Relaxed structures: LiLa4AuO8

In LiLa4AuO8, one La atom in 8 (site 2 of 2) was replaced by Sr or Ba. All runs used one cell of 28 atoms, in which the atoms and the lattice relaxed.

Sr substituting for La (site 2 of 2) in LiLa4AuO8 (Cmmm), 1 in 8, spin-polarized, relaxed in PBEsol (VASP):
28
Lattice="2.8527 -6.2188 0 5.7049 -0.0003 5.7066 -5.7049 0.0003 5.7066" pbc="T T T"
O 1.415 -3.106 1.411
O -1.411 -0.01 1.437
O 1.412 -0.017 1.436
Au 2.853 -6.21 2.852
La 0.001 -4.347 2.864
La 2.853 -1.882 2.852
O 1.423 -6.183 4.245
O 4.281 -6.175 4.244
O -1.472 -3.159 4.242
O 1.472 -3.145 4.243
O 4.289 -3.094 4.296
La -2.846 -4.355 5.707
La 2.846 -4.358 5.707
La 5.707 -1.852 5.707
Sr -0.002 -1.825 5.707
Li -2.827 -0.01 5.707
Li 2.827 -0.005 5.707
O 4.289 -3.094 7.117
O 1.423 -6.183 7.168
O 4.281 -6.175 7.17
O -1.472 -3.159 7.172
O 1.472 -3.145 7.17
La 0.001 -4.347 8.549
Au 2.853 -6.21 8.561
La 2.853 -1.882 8.561
O 1.415 -3.106 10.002
O -1.411 -0.01 9.976
O 1.412 -0.017 9.978

Ba substituting for La (site 2 of 2) in LiLa4AuO8 (Cmmm), 1 in 8, spin-polarized, relaxed in PBEsol (VASP):
28
Lattice="2.8603 -6.2772 0 5.7217 0.0005 5.7352 -5.7217 -0.0005 5.7352" pbc="T T T"
O 1.415 -3.139 1.41
O -1.41 -0.011 1.429
O 1.412 -0.038 1.432
Au 2.86 -6.249 2.845
La 0.003 -4.403 2.857
La 2.862 -1.921 2.859
O 1.403 -6.207 4.219
O 4.31 -6.185 4.226
O -1.507 -3.256 4.232
O 1.509 -3.215 4.236
O 4.307 -3.104 4.327
Li 0.003 -6.237 5.735
La -2.876 -4.414 5.735
La 2.877 -4.381 5.735
La 5.732 -1.866 5.735
Ba -0.011 -1.805 5.735
Li 2.854 0 5.735
O 4.307 -3.104 7.144
O 4.31 -6.185 7.244
O -1.507 -3.256 7.238
O 1.509 -3.215 7.235
O 1.403 -6.207 7.251
Au 2.86 -6.249 8.625
La 0.003 -4.403 8.614
La 2.862 -1.921 8.612
O -1.41 -0.011 10.042
O 1.412 -0.038 10.038
O 1.415 -3.139 10.06
